Crystal record: Y3Zn2Si (P4/mmm)

Y3Zn2Si was modelled from Y3Zn2Ga (P4/mmm) by replacing Ga by Si.

How was it computed?
We optimised the atoms and lattice with plane-wave r2SCAN in our DFT code, keeping the symmetry. For comparison we relaxed it with the hybrid HSE06 (our DFT code), PBEsol (our DFT code) and the machine-learned potential SevenNet-0.

Computing times, on virtual CPUs of a shared AMD EPYC server
Method | k-points | One run
r2SCAN (our DFT code) | 11×11×4 | 44 s on 1 CPU
PBEsol (our DFT code) | 11×11×4 | 31 s on 1 CPU
r2SCAN+SOC (our DFT code) | 11×11×4 | 69 s on 1 CPU
HSE06 (our DFT code) | 9×9×3 | 76 s on 4 CPUs
SevenNet-0 | n/a | under 1 s on 1 CPU
One run is the wall time to compute the 6-atom cell from scratch, at fixed geometry with those k-points, plus any analysis of its bands, orbitals and charges, which differs between methods.

HSE06 tends to make a metal's bands too wide and its moments too large, so a GGA is often nearer to measurement. The density of states is a broadened average over interpolated bands, and can be 20% or more from the value at the Fermi level itself.

What does the calculation predict?
Property | r2SCAN | HSE06 | PBEsol | SevenNet-0
Formation energy (eV/atom) | −0.464 | −0.465 | −0.447 | −0.492
Volume per atom (Å³) | 22.28 | 22.49 | 21.46 | 22.49
Bulk modulus (GPa) | n/a | 67 | 72 | 70
Density of states at E_F (states/eV per atom) | 0.54 | 0.43 | 0.67 | n/a
Shear modulus (GPa) | n/a | n/a | 30 | 21
Debye temperature from elasticity (K) | n/a | n/a | 281 | 237
Highest phonon at Γ (cm⁻¹) | 251 | 253 | 259 | 203

It has no band gap in r2SCAN, and the states at the Fermi level are mainly Y d. It has none in HSE06 either. GAM in the program VASP disagrees on the formation energy, giving −0.264 eV/atom.

What is known of its stability?
At 0 K, r2SCAN finds no imaginary vibration at the zone centre.

Where are the atoms?
data_Y3Zn2Si
_symmetry_space_group_name_H-M 'P4/mmm'
_symmetry_Int_Tables_number 123
_cell_length_a 3.542
_cell_length_b 3.542
_cell_length_c 10.657
_cell_angle_alpha 90
_cell_angle_beta 90
_cell_angle_gamma 90
loop_
_atom_site_label
_atom_site_fract_x
_atom_site_fract_y
_atom_site_fract_z
Zn1 0.5 0.5 0.1584
Si1 0.5 0.5 0.5
Y1 0 0 0
Y2 0 0 0.336